Crystal record: AlBiSiS (P3m1)

This crystal was built from AlAsSiS (P3m1) by replacing As by Bi.

How was it computed?
VASP relaxed the cell in r2SCAN+D3(BJ), with PBE PAW potentials (Al, Si, S, Bi_d), a 450 eV cutoff, Gaussian smearing of 0.1 eV. That geometry also served for the hybrid HSE06+D3(BJ) (VASP). A copy was also relaxed with rev-vdW-DF2 (VASP).

Computing times, on virtual CPUs of a shared Intel Xeon server
Method | k-points | One run
r2SCAN+D3(BJ) (VASP) | 13×13×5 | not given
r2SCAN+D3(BJ) (GPAW) | 13×13×5 | 4.4 min on 4 CPUs
rev-vdW-DF2 (VASP) | 13×13×5 | not given
r2SCAN+D3(BJ) (GPAW, second run) | 13×13×5 | 4.7 min on 2 CPUs
mBEEF (VASP) | 13×13×5 | not given
HSE06+D3(BJ) (VASP) | 7×7×3 | not given
sX-LDA (VASP) | 7×7×3 | not given
RPA@r2SCAN (VASP) | n/a | not given
One run is the wall time to compute the 4-atom cell from scratch, at fixed geometry with those k-points, plus any analysis of its bands, orbitals and charges, which differs between methods. The RPA's time for a cell covers about twenty starts of its program, on the primitive cell and several k-meshes, which count as one run.

Spin-orbit coupling is left out of the properties listed below, though the crystal holds Bi. The formation energy's elemental references include the S8 molecule.

Where are the atoms?
The crystal is trigonal (P3m1). Its primitive cell in JSON:
{"lattice_angstrom": [[-1.9397, 3.3597, 0.0], [-1.9397, -3.3597, 0.0], [0.0, 0.0, 8.0712]], "species": ["Al", "Si", "S", "Bi"], "fractional": [[0.0, 0.0, 0.9777], [0.0, 0.0, 0.2744], [0.6667, 0.3333, 0.872], [0.3333, 0.6667, 0.4422]]}

Al has 3 S at 2.40 and 1 Si at 2.39 Å.

What does the calculation predict?
Method | Band gap (eV) | Formation energy (eV/atom) | Volume per atom (Å³) | Harmonic-mean electron mass (m_e)
r2SCAN+D3(BJ) | 0.51 | −0.320 | 26.30 | 0.209
HSE06+D3(BJ) | 0.69 | n/a | n/a | n/a
rev-vdW-DF2 | 0.10 | −0.296 | 26.56 | n/a

In r2SCAN+D3(BJ) the gap is direct; the valence edge is mainly Bi p and Si p; the conduction edge is mainly S s and Al s.

What is known of its stability?
The RPA's numerical error is about 5 meV per atom in a crystal with a clear gap and 15 in one without, or at times three times that, so it doesn't resolve smaller differences. In RPA@r2SCAN (VASP), at the r2SCAN+D3(BJ) geometry, this crystal's formation energy from the elements is −0.388 eV/atom.